Tetragonal MgLaGe2 from first principles

This crystal was derived from MgLaSn2 (P4/mmm) by replacing Sn by Ge.

The geometry is from r2SCAN (our DFT code, 500 eV cutoff) under symmetry constraints. Values from the hybrid HSE06 (our DFT code), PBEsol (our DFT code) and the machine-learned potential MACE-MPA-0 follow a separate relaxation.

Computing times, on virtual CPUs of a shared AMD EPYC server
Method | k-points | One run
r2SCAN (our DFT code) | 9×9×9 | 29 s on 1 CPU
r2SCAN (VASP) | 9×9×9 | not given
PBEsol (our DFT code) | 9×9×9 | 23 s on 1 CPU
SCAN (VASP) | 9×9×9 | not given
HSE06 (our DFT code) | 7×7×7 | 47 s on 2 CPUs
MACE-MPA-0 | n/a | under 1 s on 1 CPU
One run is the wall time to compute the 4-atom cell from scratch, at fixed geometry with those k-points, plus any analysis of its bands, orbitals and charges, which differs between methods.

A machine-learned potential finds that this structure, once disturbed, distorts and gains at least 19 meV per atom. HSE06 tends to make a metal's bands too wide and its moments too large, so a GGA is often nearer to measurement. The density of states is a broadened average over interpolated bands, and can be 20% or more from the value at the Fermi level itself.

The crystal is tetragonal (P4/mmm). Its primitive cell in JSON:
{"lattice_angstrom": [[4.6821, 0.0, 0.0], [0.0, 4.6821, 0.0], [0.0, 0.0, 4.19]], "species": ["Mg", "Ge", "Ge", "La"], "fractional": [[0.5, 0.5, 0.0], [0.0, 0.5, 0.5], [0.5, 0.0, 0.5], [0.0, 0.0, 0.0]]}

Property | r2SCAN | HSE06 | PBEsol | MACE-MPA-0
Formation energy (eV/atom) | −0.474 | −0.486 | −0.518 | −0.477
Volume per atom (Å³) | 22.96 | 22.79 | 22.15 | 23.31
Bulk modulus (GPa) | n/a | 63 | 65 | 54
Density of states at E_F (states/eV per atom) | 0.45 | 0.47 | 0.49 | n/a
Shear modulus (GPa) | n/a | 38 | 39 | 34
Debye temperature from elasticity (K) | n/a | 302 | 306 | 286

It has no band gap in r2SCAN, and the states at the Fermi level are mainly Ge p and La d. It has none in HSE06 either.

At 0 K, r2SCAN finds no imaginary vibration at the zone centre, though MACE-MPA-0 finds it unstable, with imaginary vibration in a supercell of 64 atoms (down to 86i cm⁻¹).